Monoclinic Ni4Pt2GeSi5 from first principles

Ni4Pt2GeSi5 was built from Ni6GeSi5 (Pm; itself made from NiSi by substitution) by replacing 33.3% of the Ni by Pt in an ordered pattern.

Method
PBE: plane-wave DFT, gave the structure
SevenNet-0: machine-learned potential, relaxed for itself

Computing times, on virtual CPUs of a shared Intel Xeon (Granite Rapids) server
Method | k-points | One run
PBE | 6×10×4 | 6.3 min on 1 CPU
r2SCAN | 6×10×4 | 6.2 min on 1 CPU
SevenNet-0 | n/a | under 1 s on 1 CPU
One run is the wall time to compute the 12-atom cell from scratch, at fixed geometry with those k-points, plus any analysis of its bands, orbitals and charges, which differs between methods.

The density of states is a broadened average over interpolated bands, and can be 20% or more from the value at the Fermi level itself. The properties listed below are for a state with no moment on Ni.

Structure
Monoclinic, Pm (No. 6), with a = 5.809 Å, b = 3.368 Å, c = 8.043 Å, β = 93.5°
Si 1b (0.605, 1/2, 0.453), 1a (0.245, 0, 0.396), 1b (0.924, 1/2, 0.769), 1a (0.561, 0, 0.711), 1b (0.293, 1/2, 0.118)
Ni 1a (0.556, 0, 0.229), 1a (0.893, 0, 0.562), 1b (0.276, 1/2, 0.606), 1b (0.598, 1/2, 0.933)
Pt 1b (0.956, 1/2, 0.296), 1a (0.222, 0, 0.879)
Ge 1a (0.871, 0, 0.049)

Stability
At 0 K, SevenNet-0 finds no imaginary vibration in a supercell of 24 atoms. Its PBE energy of mixing from Ni6GeSi5 and Pt6GeSi5 in the Pm structure is +22 meV/atom.

Properties
Formation energy (eV/atom): PBE gives −0.436, SevenNet-0 gives −0.459
Volume per atom (Å³): PBE gives 13.09, SevenNet-0 gives 13.08
Bulk modulus (GPa): SevenNet-0 gives 152
Density of states within 0.4 eV of E_F (states/eV per atom): PBE gives 0.29

It has no band gap in PBE.